Relaxed structures: KNaNbOF5

One point defect at a time was put into KNaNbOF5: O vacancy; Na vacancy. The perfect cell has 36 atoms. Its lattice was held, and the atoms relaxed.

A neutral Na vacancy in KNaNbOF5 (P4/nmm), 36-atom cell, spin-polarized, relaxed in r2SCAN (VASP):
35
Lattice="-5.8998 5.8998 0 -5.8998 -5.8998 0 5.8998 0 8.4858" pbc="T T T"
F -5.83 -2.931 0.104
K -8.892 -2.796 0.066
K -11.633 0.002 0.07
K -6.028 -0.006 0.063
K -8.894 2.807 0.066
F -5.83 2.968 0.103
F -1.384 1.586 1.848
F -7.261 -1.614 1.896
F -1.384 -1.575 1.866
F -7.255 1.622 1.881
F -4.58 -4.297 1.984
F -4.554 -1.585 1.993
F -4.552 1.595 1.968
F -4.577 4.306 1.998
Na -2.97 0.01 2.205
Nb -5.928 -2.954 2.256
Nb -5.925 2.962 2.252
O -6.003 -2.969 4.02
O -5.994 2.953 4.018
O -2.881 0.015 4.429
O 3.043 0.007 4.577
Nb -2.944 0.004 6.158
Na -0.023 -2.959 6.281
Nb 2.945 0.001 6.311
Na -0.021 2.958 6.281
F -4.333 -1.356 6.436
F -1.594 -1.379 6.525
F 1.563 -1.359 6.533
F -4.312 1.384 6.455
F -1.573 1.361 6.542
F 1.591 1.387 6.551
F -1.589 -4.554 6.712
F -1.607 4.534 6.696
F -3.006 -0.008 8.268
F 2.801 -0.016 8.404

A neutral Na vacancy in KNaNbOF5 (P4/nmm), 36-atom cell, spin-polarized, relaxed in PBEsol (Quantum ESPRESSO):
35
Lattice="-5.9532 5.9532 0 -5.9532 -5.9532 0 5.9532 0 8.5489" pbc="T T T"
F -5.831 -2.995 0.092
K -8.994 -2.825 0.077
K -11.737 0.005 0.087
K -6.058 0.008 0.067
K -8.991 2.828 0.077
F -5.837 2.988 0.093
F -7.304 -1.645 1.82
F -1.385 -1.608 1.832
F -1.385 1.614 1.836
F -7.306 1.651 1.832
F -4.637 -4.329 2.004
F -4.606 -1.613 1.993
F -4.606 1.62 2
F -4.638 4.335 1.995
Nb -5.981 -2.979 2.228
Nb -5.982 2.987 2.23
Na -2.985 0.003 2.265
O -6.083 -2.971 3.99
O -6.081 2.988 3.992
O -2.87 -0.003 4.51
O 3.109 0 4.683
Nb -2.967 0.002 6.245
Na -0.027 -2.988 6.278
Na -0.028 2.995 6.276
Nb 2.97 0.003 6.414
F -4.34 -1.367 6.487
F -4.343 1.368 6.479
F -1.612 -1.361 6.635
F 1.604 -1.372 6.603
F -1.614 1.368 6.627
F 1.599 1.374 6.597
F -1.633 -4.593 6.818
F -1.63 4.602 6.823
F -3.08 0.007 8.329
F 2.778 0.008 8.495
